Triclinic Y6Ga2Se9S3 from first principles

Y6Ga2Se9S3 was derived from Y3GaS6 (Cmc21) by replacing 75% of the S by Se in an ordered pattern.

How was it computed?
VASP relaxed the cell in HSE06, with PBE PAW potentials (S, Ga_d, Se, Y_sv), a 450 eV cutoff, Gaussian smearing of 0.02 eV, 25% exact exchange screened at 0.2 1/Å, and energies, forces and stresses corrected to twice the k-points along each axis by r2SCAN's change. A copy was also relaxed with r2SCAN (VASP).

Computing times, on virtual CPUs of a shared AMD EPYC server
Method | k-points | One run
HSE06 (VASP) | 2×2×2 | 20 min on 16 CPUs
r2SCAN (VASP) | 3×3×4 | 2.9 min on 12 CPUs
One run is the wall time to compute the 20-atom cell from scratch, at fixed geometry with those k-points, plus any analysis of its bands, orbitals and charges, which differs between methods. Semilocal runs correct the energies, forces and stresses of HSE06 (VASP) for a coarse k-mesh, and a single run's time leaves them out.

The formation energy's elemental references include the S8 molecule. The HSE06 k-mesh is coarse, which can put its gap about 0.1 eV off.

Where are the atoms?
The crystal is triclinic (P1). Its primitive cell in extended XYZ format, in Å:
20
Lattice="5.5358 -6.901 -0.0045 5.4681 6.8464 0.0071 0.0016 0.0056 6.6564" pbc="T T T"
Se 5.53 -2.997 5.147
Se 5.474 2.948 1.794
Se 5.496 0.518 5.137
Se 9.182 0.418 5.262
Se 1.808 -0.469 1.931
Se 7.391 -3.718 2.02
Se 3.605 3.677 5.354
Se 3.689 -3.694 2.093
Se 7.323 3.651 5.436
S 5.536 -0.607 1.82
S 1.768 0.366 5.258
S 9.252 -0.421 1.94
Ga 5.524 -2.733 0.871
Ga 5.484 2.766 4.174
Y 5.566 -5.587 3.321
Y 5.439 5.547 6.64
Y 7.542 -1.368 3.804
Y 3.444 1.306 0.503
Y 3.479 -1.349 3.955
Y 7.523 1.257 0.666

What is known of its stability?
At 0 K, the machine-learned potential MACE-MPA-0 finds no imaginary vibration in a supercell of 40 atoms. Its HSE06 energy of mixing from Y3GaS6 and Y3GaSe6 in the Cmc21 structure is +3 meV/atom.

What does the calculation predict?
Property | HSE06 | r2SCAN
Band gap (eV) | 2.42 | 1.91
Formation energy (eV/atom) | −1.829 | −1.868
Volume per atom (Å³) | 25.17 | 25.33

In HSE06 the valence edge is mainly Se p. mTASK in the program VASP has no result, as it failed a test of convergence.